IrCuAl2 (P4mm)

IrCuAl2 was modelled from PtCuAl2 (P4mm; itself made from Cu by substitution) by replacing Pt by Ir.

Method
r2SCAN: meta-GGA DFT (VASP), gave the structure
PBEsol: plane-wave DFT (VASP), relaxed for itself
PET-OMat-S: machine-learned potential, relaxed for itself

Computing times, on virtual CPUs of a shared Intel Xeon server
Method | k-points | One run
r2SCAN (VASP) | 12×12×5 | not given
r2SCAN (GPAW) | 12×12×5 | 1.8 min on 2 CPUs
PBEsol (VASP) | 12×12×5 | not given
revTPSS (VASP) | 12×12×5 | not given
PET-OMat-S | n/a | under 1 s on 1 CPU
One run is the wall time to compute the 4-atom cell from scratch, at fixed geometry with those k-points, plus any analysis of its bands, orbitals and charges, which differs between methods.

The cell's proportions changed by 57% as it relaxed. A machine-learned potential finds that this structure, once disturbed, distorts and gains at least 32 meV per atom. The Fermi velocity is from interpolated bands, which at times puts it 10 to 20% too low. The density of states is a broadened average over interpolated bands, and can be 20% or more from the value at the Fermi level itself.

Properties
Property | r2SCAN | PBEsol | PET-OMat-S
Formation energy (eV/atom) | −0.467 | −0.413 | −0.434
Volume per atom (Å³) | 13.67 | 13.66 | 14.10
Density of states at E_F (states/eV per atom) | 0.38 | 0.43 | n/a
Mean Fermi velocity (10⁵ m/s) | 4.4 | 4.2 | n/a

It has no band gap in r2SCAN, and the states at the Fermi level are mainly Ir d.

Experiment
A sample of this composition has been made, with a cell that fits Cmme (Meshi et al., 2010).

Stability
At 0 K, PET-OMat-S finds it unstable against strain.

Structure
The crystal is tetragonal (P4mm). Its primitive cell in extended XYZ format, in Å:
4
Lattice="0 -3.2088 0 -3.2088 0 0 0 0 -5.3125" pbc="T T T"
Al 0 0 -0.11
Al -1.604 -1.604 -3.843
Cu 0 0 -2.804
Ir -1.604 -1.604 -1.211